Relaxed structures: CdZn2Se3

One point defect at a time was put into CdZn2Se3: Zn vacancy; Cd vacancy; Zn interstitial. The perfect cell has 30 atoms. Its lattice was held, and the atoms relaxed.

CdZn2Se3 (I-4m2), relaxed in r2SCAN:
{"group": "I-4m2", "cell": {"a": 4.097, "c": 17.617}, "sites": [["Cd", "2a", 0, 0, 0], ["Se", "2c", 0, 0.5, 0.25], ["Se", "4f", 0, 0.5, 0.594], ["Zn", "4e", 0, 0, 0.3283]]}

A neutral Zn vacancy in CdZn2Se3 (I-4m2), 30-atom cell, relaxed in r2SCAN:
29
Lattice="-8.1942 4.0971 0 4.0971 8.1942 0 2.0485 -6.1456 -8.8086" pbc="T T T"
Cd -1.976 -2.034 -8.761
Cd 1.956 -2.031 -8.763
Cd 2.141 2.031 -8.763
Cd 6.073 2.034 -8.761
Se -4.097 -2.049 -7.156
Se -4.103 2.033 -7.169
Se 0.006 2.064 -7.169
Se -0.005 -2.132 -7.057
Se 4.102 2.132 -7.057
Zn 0.011 -0.031 -5.855
Zn -4.108 4.128 -5.855
Zn -4.123 -0.006 -5.741
Zn 0.026 4.103 -5.741
Se -2.032 0.001 -4.409
Se 2.049 0 -4.41
Se -2.065 4.096 -4.409
Se 2.077 4.092 -4.447
Se -2.077 8.199 -4.447
Zn -6.13 2.009 -3.067
Zn 2.033 2.088 -3.067
Zn 2.051 6.099 -3.068
Zn -2.051 6.192 -3.068
Zn -2.049 2.049 -3.017
Se -4.1 6.132 -1.671
Se 0 6.146 -1.665
Se -4.094 10.256 -1.671
Se -4.094 2.045 -1.636
Se -0.003 2.052 -1.636
Cd -4.097 8.194 -0.023

A neutral Zn vacancy in CdZn2Se3 (I-4m2), 30-atom cell, relaxed in PBEsol:
29
Lattice="-8.1451 4.0726 0 4.0726 8.1451 0 2.0363 -6.1089 -8.7384" pbc="T T T"
Cd -1.953 -2.025 -8.687
Cd 1.93 -2.016 -8.685
Cd 2.143 2.016 -8.685
Cd 6.026 2.025 -8.687
Se -4.073 -2.036 -7.106
Se -4.082 2.03 -7.117
Se 0.01 2.043 -7.117
Se -0.008 -2.167 -6.973
Se 4.081 2.167 -6.973
Zn 0.009 -0.046 -5.815
Zn -4.081 4.119 -5.815
Zn -4.109 -0.003 -5.696
Zn 0.037 4.075 -5.696
Se -2.025 -0.003 -4.376
Se 2.036 0 -4.376
Se -2.048 4.076 -4.376
Se 2.105 4.065 -4.441
Se -2.105 8.153 -4.441
Zn -6.094 1.99 -3.044
Zn -2.036 2.036 -2.992
Zn 2.021 2.083 -3.044
Zn 2.034 6.051 -3.046
Zn -2.034 6.166 -3.046
Se -4.073 6.091 -1.652
Se -4.073 10.199 -1.652
Se -4.071 2.029 -1.618
Se -0.002 2.044 -1.618
Se 0 6.109 -1.645
Cd -4.073 8.145 -0.024

A neutral Cd vacancy in CdZn2Se3 (I-4m2), 30-atom cell, relaxed in r2SCAN:
{"group": "I-4", "cell": {"a": 9.161, "c": 17.617}, "sites": [["Cd", "8g", 0.1161, 0.6946, 0.502], ["Se", "2d", 0, 0.5, 0.75], ["Se", "4f", 0, 0.5, 0.093], ["Se", "8g", 0.0894, 0.1783, 0.909], ["Se", "8g", 0.0961, 0.2047, 0.5928], ["Se", "8g", 0.1015, 0.2013, 0.2515], ["Zn", "4e", 0, 0, 0.3298], ["Zn", "8g", 0.0938, 0.7038, 0.8297], ["Zn", "8g", 0.1005, 0.7059, 0.1692]]}

A neutral Cd vacancy in CdZn2Se3 (I-4m2), 30-atom cell, relaxed in PBEsol:
{"group": "I-4", "cell": {"a": 9.107, "c": 17.477}, "sites": [["Cd", "8g", 0.1165, 0.6943, 0.5025], ["Se", "2d", 0, 0.5, 0.75], ["Se", "4f", 0, 0.5, 0.0926], ["Se", "8g", 0.0877, 0.1747, 0.9107], ["Se", "8g", 0.0964, 0.2051, 0.5925], ["Se", "8g", 0.1018, 0.2014, 0.2515], ["Zn", "4e", 0, 0, 0.33], ["Zn", "8g", 0.0927, 0.7041, 0.8302], ["Zn", "8g", 0.1007, 0.7067, 0.1688]]}

A neutral Zn interstitial in CdZn2Se3 (I-4m2), 30-atom cell, relaxed in r2SCAN:
{"group": "I-4", "cell": {"a": 9.161, "c": 17.617}, "sites": [["Cd", "2d", 0, 0.5, 0.75], ["Cd", "8g", 0.0986, 0.199, 0.2502], ["Se", "2b", 0, 0, 0.5], ["Se", "4e", 0, 0, 0.1557], ["Se", "8g", 0.095, 0.6978, 0.0031], ["Se", "8g", 0.106, 0.6969, 0.6566], ["Se", "8g", 0.1098, 0.7173, 0.349], ["Zn", "2c", 0, 0.5, 0.25], ["Zn", "4f", 0, 0.5, 0.0836], ["Zn", "8g", 0.0862, 0.2099, 0.5734], ["Zn", "8g", 0.0992, 0.1984, 0.9226]]}

A neutral Zn interstitial in CdZn2Se3 (I-4m2), 30-atom cell, relaxed in PBEsol:
{"group": "I-4", "cell": {"a": 9.107, "c": 17.477}, "sites": [["Cd", "2b", 0, 0, 0.5], ["Cd", "8g", 0.0982, 0.699, 0.0001], ["Se", "2c", 0, 0.5, 0.25], ["Se", "4f", 0, 0.5, 0.5943], ["Se", "8g", 0.0948, 0.1974, 0.7533], ["Se", "8g", 0.1062, 0.197, 0.4071], ["Se", "8g", 0.1099, 0.2172, 0.0984], ["Zn", "2a", 0, 0, 0], ["Zn", "4e", 0, 0, 0.1653], ["Zn", "8g", 0.0858, 0.7105, 0.3235], ["Zn", "8g", 0.0992, 0.6986, 0.6726]]}
